Relaxed structures: YScInN3

Biaxial strain was applied to YScInN3 in the (0001) plane. Positive strain is tensile. The atoms and the rest of the lattice relaxed, so that the only stress is the imposed one.

YScInN3 (P3m1), -3% biaxial strain in the (0001) plane, relaxed in PBE:
{"group": "P3m1", "cell": {"a": 3.255, "c": 8.169}, "sites": [["In", "1b", "1/3", "2/3", 0.3284], ["N", "1a", 0, 0, 0.4946], ["N", "1b", "1/3", "2/3", 0.8453], ["N", "1c", "2/3", "1/3", 0.1562], ["Sc", "1a", 0, 0, 0.0068], ["Y", "1c", "2/3", "1/3", 0.6687]]}

YScInN3 (P3m1), -1.5% biaxial strain in the (0001) plane, relaxed in PBE:
{"group": "P3m1", "cell": {"a": 3.305, "c": 8.105}, "sites": [["In", "1b", "1/3", "2/3", 0.3286], ["N", "1a", 0, 0, 0.4948], ["N", "1b", "1/3", "2/3", 0.8448], ["N", "1c", "2/3", "1/3", 0.1559], ["Sc", "1a", 0, 0, 0.0072], ["Y", "1c", "2/3", "1/3", 0.6687]]}

YScInN3 (P3m1), +1.5% biaxial strain in the (0001) plane, relaxed in PBE:
{"group": "P3m1", "cell": {"a": 3.406, "c": 7.979}, "sites": [["In", "1b", "1/3", "2/3", 0.3293], ["N", "1a", 0, 0, 0.495], ["N", "1b", "1/3", "2/3", 0.8435], ["N", "1c", "2/3", "1/3", 0.155], ["Sc", "1a", 0, 0, 0.0082], ["Y", "1c", "2/3", "1/3", 0.6689]]}

YScInN3 (P3m1), +3% biaxial strain in the (0001) plane, relaxed in PBE:
{"group": "P3m1", "cell": {"a": 3.456, "c": 7.917}, "sites": [["In", "1b", "1/3", "2/3", 0.3297], ["N", "1a", 0, 0, 0.4951], ["N", "1b", "1/3", "2/3", 0.8428], ["N", "1c", "2/3", "1/3", 0.1543], ["Sc", "1a", 0, 0, 0.0089], ["Y", "1c", "2/3", "1/3", 0.6693]]}

YScInN3 (P3m1), +3% biaxial strain in the (0001) plane, other dimensions held, relaxed in PBE:
{"group": "P3m1", "cell": {"a": 3.456, "c": 8.042}, "sites": [["In", "1b", "1/3", "2/3", 0.33], ["N", "1a", 0, 0, 0.4953], ["N", "1b", "1/3", "2/3", 0.8424], ["N", "1c", "2/3", "1/3", 0.1541], ["Sc", "1a", 0, 0, 0.0087], ["Y", "1c", "2/3", "1/3", 0.6695]]}
